Relaxed structures: ZnSe2

Films of ZnSe2 with (110) faces were cut to different thicknesses. Each has the bulk's composition, and bare surfaces. The in-plane lattice was held at the bulk's, and all atoms relaxed.

ZnSe2 (Pa-3), relaxed in PBE (GPAW):
{"group": "Pa-3", "cell": {"a": 6.354}, "sites": [["Se", "8c", 0.1088, 0.6088, 0.8912], ["Zn", "4a", 0, 0, 0]]}

The (110) surface of ZnSe2 (Pa-3), 4.5 Å film, relaxed in PBE (GPAW):
12
Lattice="6.354 0 0 0 8.9859 0 0 0 17.2021" pbc="T T F"
Se 5.304 2.28 6.307
Se 0.799 7.605 7.113
Se 5.422 5.888 7.2
Se 0.687 2.323 7.981
Zn 3.738 2.169 8.121
Zn 3.113 6.767 8.171
Zn 6.29 4.466 9.031
Zn 0.561 0.077 9.081
Se 3.864 8.909 9.221
Se 2.245 5.344 10.002
Se 3.975 3.627 10.089
Se 2.127 8.952 10.895

The (110) surface of ZnSe2 (Pa-3), 6.7 Å film, relaxed in PBE (GPAW):
18
Lattice="6.354 0 0 0 8.9859 0 0 0 19.4486" pbc="T T F"
Se 5.375 2.491 6.455
Se 5.646 5.826 7.295
Se 0.791 7.72 7.565
Zn 3.309 2.366 7.798
Zn 3.45 6.853 7.789
Se 0.657 2.396 8.248
Se 3.874 0.101 8.736
Se 2.452 5.438 9.524
Zn 0 0 9.724
Zn 0 4.493 9.724
Se 3.902 3.548 9.924
Se 2.48 8.885 10.712
Se 5.697 6.59 11.201
Zn 2.904 2.133 11.659
Zn 3.044 6.619 11.65
Se 5.563 1.266 11.884
Se 0.708 3.16 12.153
Se 0.979 6.494 12.994

The (110) surface of ZnSe2 (Pa-3), 9.0 Å film, relaxed in PBE (GPAW):
24
Lattice="6.354 0 0 0 8.9859 0 0 0 21.6951" pbc="T T F"
Se 5.347 2.426 6.383
Se 5.552 5.887 7.182
Se 0.816 7.717 7.341
Zn 3.341 2.378 7.815
Zn 3.277 6.826 7.972
Se 0.657 2.364 8.155
Se 3.897 0.1 8.815
Zn 6.232 4.569 9.269
Zn 0.194 8.831 9.546
Se 3.872 3.57 9.922
Se 2.435 5.472 9.855
Se 2.505 0.033 10.78
Se 5.682 6.706 10.915
Se 5.612 1.267 11.84
Se 0.695 3.17 11.773
Zn 3.371 6.894 12.149
Zn 3.055 2.17 12.426
Se 0.72 6.639 12.88
Se 3.834 4.376 13.54
Zn 0.1 8.899 13.723
Zn 0.164 4.362 13.88
Se 3.993 8.008 14.354
Se 2.375 0.853 14.513
Se 2.17 4.314 15.312
